Computed properties of Mo4MnFeB4 (P4/m)

The starting structure is that of W2MnB2 (P4/mbm), with W replaced by Mo and half of the Mn replaced by Fe in one ordered arrangement.

Method
The geometry is from PBEsol (VASP, 520 eV cutoff) under symmetry constraints. Values from the machine-learned potential SevenNet-0 follow a separate relaxation.

Computing times, on virtual CPUs of a shared server
Method | k-points | One run
PBEsol (VASP) | 6×6×11 | 2.6 min on 4 CPUs
SevenNet-0 | n/a | under 1 s on 1 CPU
One run is the wall time to compute the 10-atom cell from scratch, at fixed geometry with those k-points, plus any analysis of its bands, orbitals and charges, which differs between methods.

The density of states is a broadened average over interpolated bands, and can be 20% or more from the value at the Fermi level itself. The formation energy's elemental references include antiferromagnetic fcc Mn. Bulk Mo4MnFeB4 was computed with parallel spins. At its relaxed geometry under PBEsol, one antiparallel start ends within 15 meV per magnetic atom, so the true order is left open.

Properties
Property | PBEsol | SevenNet-0
Formation energy (eV/atom) | −0.507 | −0.512
Spin moment per atom (μB) | 0.39 | n/a
Volume per atom (Å³) | 10.28 | 10.53
Bulk modulus (GPa) | n/a | 296
Density of states at E_F (states/eV per atom) | 0.47 | n/a

It has no band gap in PBEsol, and the states at the Fermi level are mainly Mo d, Fe d and Mn d.

Stability
At 0 K, SevenNet-0 finds no imaginary vibration in a supercell of 20 atoms.

Structure
Tetragonal, P4/m (No. 83), with a = 5.723 Å, c = 3.139 Å
B 4j (0.113, 0.385, 0)
Mn 1a (0, 0, 0)
Fe 1c (1/2, 1/2, 0)
Mo 4k (0.323, 0.178, 1/2)